Crystal record: Tm2CoB2 (Pnma)

The starting structure is that of Y2OsC2 (Pnma), with Y replaced by Tm, Os replaced by Co, and C replaced by B.

VASP relaxed the atoms and the lattice in PBE, with PBE PAW potentials (B, Co, Tm_3), a 520 eV cutoff, Gaussian smearing of 0.1 eV and 4×5×3 k-points along the computed cell's own vectors. The spins are collinear and spin–orbit coupling is left out, so no moment has an orbital part. An atom's moment is the part within a sphere round it, so the atoms' moments needn't add up to the cell's.

Computing times, on virtual CPUs of a shared Intel Xeon server
Method | k-points | Work | Runs | Total CPU time
PBE (VASP) | 4×5×3 | 1 cell of 20 atoms, relaxed | 5 | 2.2 h
A total includes any relaxation, mostly from another method's geometry, and further runs for band edges, spin states, other properties or references, whose cells and meshes can differ.

The 4f electrons of Tm are frozen in the core, as in Tm³⁺, so no computed moment includes theirs. By Hund's rules the free ion has 7 μB, from spin and orbit together, and a crystal's field can lower that. The PBE formation energy is against the pure elements, each relaxed by the same method, and has no fitted corrections. In a test on known compounds, such values lay typically 0.05 eV per atom from measured enthalpies, and over 0.18 in one case of ten. It doesn't show whether the crystal is stable against other compounds.

The crystal is orthorhombic, Pnma (No. 62), with a = 6.227 Å, b = 5.073 Å, c = 10.211 Å. These and the sites are of the conventional cell, and the computed one has 20 atoms.

Element | Site | Position | Spin moment in PBE, without the 4f electrons of Tm (μB)
B | 4c | 0.4651, 1/4, 0.2443 | 0.00
B | 4c | 0.2160, 3/4, 0.0303 | 0.00
Co | 4c | 0.2258, 1/4, 0.3517 | 0.00
Tm | 4c | 0.2021, 1/4, 0.0489 | 0.00
Tm | 4c | 0.0029, 3/4, 0.2716 | 0.00

Property | Method and value
Net spin moment of the 20-atom cell, without the 4f electrons of Tm | PBE gives 0.00 μB
Formation energy | PBE gives −0.210 eV/atom
Volume | PBE gives 16.13 Å³ per atom

In PBE the state given has no atom with a moment of 0.1 μB or more, and no gap or one of under 0.1 eV. Its spins started with sizes of 2.5 μB on Co. The crystal was first relaxed from a start with parallel spins, and two other patterns of signs were then tried at that geometry. Both ended with much the same moments as the first. An order that wasn't tried may lie lower. The relaxation kept the symmetry of the atoms and their starting spins. Any distortions of under 0.02 Å were then averaged out.